Relaxed structures: InGaScSb3

In InGaScSb3, one In atom in 5 was replaced by Zr, Cd or Hg. All runs used one cell of 30 atoms, in which the atoms and the lattice relaxed.

InGaScSb3 (I4mm), relaxed in r2SCAN:
{"group": "I4mm", "cell": {"a": 4.028, "c": 20.048}, "sites": [["Ga", "2a", 0, 0, 0.0269], ["In", "2a", 0, 0, 0.3538], ["Sb", "2a", 0, 0, 0.1631], ["Sb", "2a", 0, 0, 0.4978], ["Sb", "2a", 0, 0, 0.8054], ["Sc", "2a", 0, 0, 0.6529]]}

InGaScSb3 (I4mm), relaxed in r2SCAN+rVV10:
{"group": "I4mm", "cell": {"a": 4.009, "c": 19.879}, "sites": [["Ga", "2a", 0, 0, 0.0273], ["In", "2a", 0, 0, 0.3533], ["Sb", "2a", 0, 0, 0.1646], ["Sb", "2a", 0, 0, 0.4976], ["Sb", "2a", 0, 0, 0.8052], ["Sc", "2a", 0, 0, 0.652]]}

Zr substituting for In in InGaScSb3 (I4mm), 1 in 5, relaxed in r2SCAN:
{"group": "I4", "cell": {"a": 9.074, "c": 20.065}, "sites": [["Ga", "2a", 0, 0, 0.3745], ["Ga", "8c", 0.1006, 0.6959, 0.8734], ["In", "8c", 0.0381, 0.6967, 0.5447], ["Sb", "2a", 0, 0, 0.2398], ["Sb", "2a", 0, 0, 0.596], ["Sb", "2a", 0, 0, 0.8956], ["Sb", "8c", 0.0427, 0.7173, 0.0981], ["Sb", "8c", 0.0998, 0.7011, 0.4023], ["Sb", "8c", 0.1017, 0.7018, 0.7364], ["Sc", "2a", 0, 0, 0.7469], ["Sc", "8c", 0.0966, 0.6985, 0.2477], ["Zr", "2a", 0, 0, 0.0365]]}

Zr substituting for In in InGaScSb3 (I4mm), 1 in 5, relaxed in PBE:
{"group": "I4", "cell": {"a": 9.079, "c": 20.182}, "sites": [["Ga", "2a", 0, 0, 0.3735], ["Ga", "8c", 0.102, 0.6961, 0.8684], ["In", "8c", 0.0508, 0.6956, 0.5472], ["Sb", "2a", 0, 0, 0.2372], ["Sb", "2a", 0, 0, 0.5996], ["Sb", "2a", 0, 0, 0.8967], ["Sb", "8c", 0.0564, 0.7224, 0.1021], ["Sb", "8c", 0.1011, 0.6994, 0.4023], ["Sb", "8c", 0.1026, 0.7016, 0.7294], ["Sc", "2a", 0, 0, 0.7505], ["Sc", "8c", 0.0977, 0.6975, 0.2516], ["Zr", "2a", 0, 0, 0.038]]}

Cd substituting for In in InGaScSb3 (I4mm), 1 in 5, relaxed in r2SCAN:
{"group": "I4", "cell": {"a": 8.999, "c": 19.99}, "sites": [["Cd", "2a", 0, 0, 0.046], ["Ga", "2a", 0, 0, 0.3713], ["Ga", "8c", 0.1, 0.7008, 0.8729], ["In", "8c", 0.1015, 0.6979, 0.5466], ["Sb", "2a", 0, 0, 0.2334], ["Sb", "2a", 0, 0, 0.5951], ["Sb", "2a", 0, 0, 0.9027], ["Sb", "8c", 0.0996, 0.6997, 0.4022], ["Sb", "8c", 0.1, 0.7, 0.736], ["Sb", "8c", 0.1039, 0.697, 0.0953], ["Sc", "2a", 0, 0, 0.7492], ["Sc", "8c", 0.1002, 0.6997, 0.2476]]}

Cd substituting for In in InGaScSb3 (I4mm), 1 in 5, relaxed in PBE:
{"group": "I4", "cell": {"a": 9.013, "c": 20.164}, "sites": [["Cd", "2a", 0, 0, 0.2455], ["Ga", "2a", 0, 0, 0.5666], ["Ga", "8c", 0.0999, 0.701, 0.0685], ["In", "8c", 0.0994, 0.6996, 0.7477], ["Sb", "2a", 0, 0, 0.1027], ["Sb", "2a", 0, 0, 0.4282], ["Sb", "2a", 0, 0, 0.8002], ["Sb", "8c", 0.0994, 0.701, 0.3003], ["Sb", "8c", 0.0995, 0.6995, 0.6023], ["Sb", "8c", 0.0997, 0.6999, 0.9303], ["Sc", "2a", 0, 0, 0.9531], ["Sc", "8c", 0.1001, 0.7001, 0.4518]]}

Hg substituting for In in InGaScSb3 (I4mm), 1 in 5, relaxed in r2SCAN:
{"group": "I4", "cell": {"a": 8.997, "c": 20.028}, "sites": [["Ga", "2a", 0, 0, 0.3706], ["Ga", "8c", 0.0998, 0.7012, 0.873], ["Hg", "2a", 0, 0, 0.047], ["In", "8c", 0.1049, 0.6964, 0.546], ["Sb", "2a", 0, 0, 0.2333], ["Sb", "2a", 0, 0, 0.5945], ["Sb", "2a", 0, 0, 0.9022], ["Sb", "8c", 0.0984, 0.7003, 0.4021], ["Sb", "8c", 0.0997, 0.6998, 0.7363], ["Sb", "8c", 0.1063, 0.6936, 0.0956], ["Sc", "2a", 0, 0, 0.7479], ["Sc", "8c", 0.1005, 0.7001, 0.248]]}

Hg substituting for In in InGaScSb3 (I4mm), 1 in 5, relaxed in PBE:
{"group": "I4", "cell": {"a": 9.014, "c": 20.177}, "sites": [["Ga", "2a", 0, 0, 0.3656], ["Ga", "8c", 0.0995, 0.7021, 0.8686], ["Hg", "2a", 0, 0, 0.0489], ["In", "8c", 0.1044, 0.6998, 0.5471], ["Sb", "2a", 0, 0, 0.2274], ["Sb", "2a", 0, 0, 0.5998], ["Sb", "2a", 0, 0, 0.9033], ["Sb", "8c", 0.0975, 0.7002, 0.4021], ["Sb", "8c", 0.0993, 0.6996, 0.7304], ["Sb", "8c", 0.1016, 0.695, 0.1004], ["Sc", "2a", 0, 0, 0.7524], ["Sc", "8c", 0.1005, 0.7007, 0.252]]}

Hg substituting for In in InGaScSb3 (I4mm), 1 in 5, relaxed in r2SCAN+rVV10:
{"group": "I4", "cell": {"a": 8.958, "c": 19.822}, "sites": [["Ga", "2a", 0, 0, 0.3702], ["Ga", "8c", 0.0996, 0.7015, 0.8728], ["Hg", "2a", 0, 0, 0.0484], ["In", "8c", 0.1038, 0.6986, 0.5466], ["Sb", "2a", 0, 0, 0.2318], ["Sb", "2a", 0, 0, 0.5948], ["Sb", "2a", 0, 0, 0.9032], ["Sb", "8c", 0.0983, 0.7002, 0.4023], ["Sb", "8c", 0.0996, 0.6998, 0.7346], ["Sb", "8c", 0.1025, 0.6958, 0.0955], ["Sc", "2a", 0, 0, 0.7489], ["Sc", "8c", 0.1004, 0.7002, 0.2488]]}
